Relaxed structures: Ba3Al2GeSi

Films of Ba3Al2GeSi were cut with (010) or (100) faces. Each has the bulk's composition, and bare surfaces. Indices refer to the conventional cell of the ordered crystal (Imm2). The in-plane lattice was held at the bulk's, and all atoms relaxed.

Ba3Al2GeSi (Imm2), relaxed in PBEsol:
{"group": "Imm2", "cell": {"a": 4.282, "b": 5.016, "c": 19.868}, "sites": [["Al", "2b", 0, 0.5, 0.751], ["Al", "2b", 0, 0.5, 0.8817], ["Ba", "2a", 0, 0, 0.0009], ["Ba", "2a", 0, 0, 0.6299], ["Ba", "2b", 0, 0.5, 0.3165], ["Ge", "2a", 0, 0, 0.1804], ["Si", "2a", 0, 0, 0.4496]]}

The (010) surface of Ba3Al2GeSi (Imm2), 12.5 Å film, relaxed in r2SCAN:
35
Lattice="19.9904 0 0 0 4.3326 0 0 0 23.0319" pbc="T T F"
Al 2.28 0 6.295
Al 5.054 0 6.278
Ba 9.745 2.166 6.394
Ba 17.626 2.166 6.39
Ba 13.669 0 6.463
Si 1.062 2.166 6.707
Ge 6.316 2.166 6.691
Si 10.984 0 8.805
Ge 16.402 0 8.808
Al 12.351 2.166 8.83
Al 14.979 2.166 8.84
Ba 3.68 2.166 8.935
Ba 7.381 0 9
Ba 19.988 0 9.011
Al 2.394 0 11.516
Al 4.964 0 11.516
Ba 13.662 0 11.516
Si 1.046 2.166 11.516
Ge 6.363 2.166 11.516
Ba 10.033 2.166 11.516
Ba 17.33 2.166 11.516
Ba 7.381 0 14.032
Ba 19.988 0 14.021
Ba 3.68 2.166 14.097
Si 10.984 0 14.227
Ge 16.402 0 14.224
Al 12.351 2.166 14.202
Al 14.979 2.166 14.192
Si 1.062 2.166 16.325
Ge 6.316 2.166 16.341
Ba 13.669 0 16.569
Ba 9.745 2.166 16.638
Ba 17.626 2.166 16.642
Al 2.28 0 16.737
Al 5.054 0 16.754

The (010) surface of Ba3Al2GeSi (Imm2), 12.5 Å film, relaxed in PBEsol:
35
Lattice="19.8676 0 0 0 4.2822 0 0 0 23.0319" pbc="T T F"
Al 2.249 0 6.484
Al 5.03 0 6.461
Ba 9.701 2.141 6.533
Ba 17.513 2.141 6.524
Ba 13.582 0 6.585
Ge 6.32 2.141 6.826
Si 1.011 2.141 6.859
Ge 16.307 0 8.849
Si 10.912 0 8.851
Al 12.276 2.141 8.914
Al 14.885 2.141 8.924
Ba 3.655 2.141 8.983
Ba 7.379 0 9.082
Ba 19.823 0 9.102
Al 2.367 0 11.516
Al 4.949 0 11.516
Ba 13.575 0 11.516
Si 1.022 2.141 11.516
Ge 6.345 2.141 11.516
Ba 9.96 2.141 11.516
Ba 17.24 2.141 11.516
Ba 7.379 0 13.949
Ba 19.823 0 13.93
Ba 3.655 2.141 14.049
Al 12.276 2.141 14.118
Al 14.885 2.141 14.108
Si 10.912 0 14.181
Ge 16.307 0 14.183
Si 1.011 2.141 16.173
Ge 6.32 2.141 16.206
Ba 13.582 0 16.447
Al 2.249 0 16.548
Ba 9.701 2.141 16.499
Ba 17.513 2.141 16.508
Al 5.03 0 16.571

The (100) surface of Ba3Al2GeSi (Imm2), 10.7 Å film, relaxed in r2SCAN:
35
Lattice="5.1513 0 0 0 19.9904 0 0 0 21.5651" pbc="T T F"
Ba 0 3.635 6.096
Ba 2.576 17.509 6.235
Ba 2.576 9.878 6.264
Al 0 12.376 6.539
Al 0 14.98 6.494
Si 2.576 0.984 6.608
Ge 2.576 6.401 6.584
Ba 0 0.027 8.573
Al 2.576 2.352 8.584
Al 2.576 4.975 8.562
Ba 0 7.337 8.565
Si 0 10.989 8.622
Ba 2.576 13.68 8.577
Ge 0 16.405 8.609
Si 2.576 1.089 10.783
Ba 0 3.68 10.783
Ge 2.576 6.303 10.783
Ba 2.576 9.901 10.783
Al 0 12.368 10.783
Al 0 14.975 10.783
Ba 2.576 17.469 10.783
Si 0 10.989 12.943
Ba 0 0.027 12.992
Al 2.576 2.352 12.981
Al 2.576 4.975 13.003
Ba 0 7.337 13
Ba 2.576 13.68 12.988
Ge 0 16.405 12.956
Si 2.576 0.984 14.957
Ge 2.576 6.401 14.982
Al 0 12.376 15.026
Al 0 14.98 15.071
Ba 2.576 9.878 15.301
Ba 2.576 17.509 15.33
Ba 0 3.635 15.469

The (100) surface of Ba3Al2GeSi (Imm2), 10.7 Å film, relaxed in PBEsol:
35
Lattice="5.0158 0 0 0 19.8676 0 0 0 21.5651" pbc="T T F"
Ba 0 3.603 6.166
Ba 2.508 17.421 6.34
Ba 2.508 9.806 6.386
Si 2.508 0.976 6.638
Ge 2.508 6.358 6.6
Al 0 12.298 6.609
Al 0 14.903 6.558
Ba 0 0.026 8.621
Al 2.508 2.343 8.611
Al 2.508 4.942 8.586
Ba 0 7.293 8.609
Si 0 10.872 8.649
Ba 2.508 13.593 8.643
Ge 0 16.352 8.635
Si 2.508 1.078 10.783
Ba 0 3.655 10.783
Ge 2.508 6.265 10.783
Ba 2.508 9.818 10.783
Al 0 12.27 10.783
Al 0 14.901 10.783
Ba 2.508 17.384 10.783
Ba 0 0.026 12.945
Si 0 10.872 12.916
Ba 2.508 13.593 12.922
Ge 0 16.352 12.93
Al 2.508 2.343 12.954
Al 2.508 4.942 12.979
Ba 0 7.293 12.957
Si 2.508 0.976 14.927
Ge 2.508 6.358 14.965
Al 0 12.298 14.957
Al 0 14.903 15.007
Ba 2.508 9.806 15.179
Ba 2.508 17.421 15.225
Ba 0 3.603 15.399
